Relaxed structures: Ti4Ga3Al

In Ti4Ga3Al, one Ga atom in 12 (site 1 of 3) was replaced by Sn or Pb. All runs used one cell of 32 atoms, in which the atoms and the lattice relaxed.

Sn substituting for Ga (site 1 of 3) in Ti4Ga3Al (Pmmm), 1 in 12, relaxed in PBEsol (VASP):
{"group": "Fmmm", "cell": {"a": 11.138, "b": 11.161, "c": 15.921}, "sites": [["Al", "8c", 0, 0.25, 0.25], ["Al", "8i", 0, 0, 0.2508], ["Ga", "4a", 0, 0, 0], ["Ga", "8d", 0.25, 0, 0.25], ["Ga", "8e", 0.25, 0.25, 0], ["Ga", "8f", 0.25, 0.25, 0.25], ["Ga", "8g", 0.2441, 0, 0], ["Ga", "8h", 0, 0.244, 0], ["Sn", "4b", 0, 0, 0.5], ["Ti", "32p", 0.1251, 0.1247, 0.1258], ["Ti", "32p", 0.1275, 0.127, 0.3736]]}

Pb substituting for Ga (site 1 of 3) in Ti4Ga3Al (Pmmm), 1 in 12, relaxed in PBEsol (VASP):
{"group": "Fmmm", "cell": {"a": 11.16, "b": 11.179, "c": 15.955}, "sites": [["Al", "8c", 0, 0.25, 0.25], ["Al", "8i", 0, 0, 0.2513], ["Ga", "4a", 0, 0, 0], ["Ga", "8d", 0.25, 0, 0.25], ["Ga", "8e", 0.25, 0.25, 0], ["Ga", "8f", 0.25, 0.25, 0.25], ["Ga", "8g", 0.2412, 0, 0], ["Ga", "8h", 0, 0.2411, 0], ["Pb", "4b", 0, 0, 0.5], ["Ti", "32p", 0.125, 0.1245, 0.1267], ["Ti", "32p", 0.1283, 0.1277, 0.3727]]}
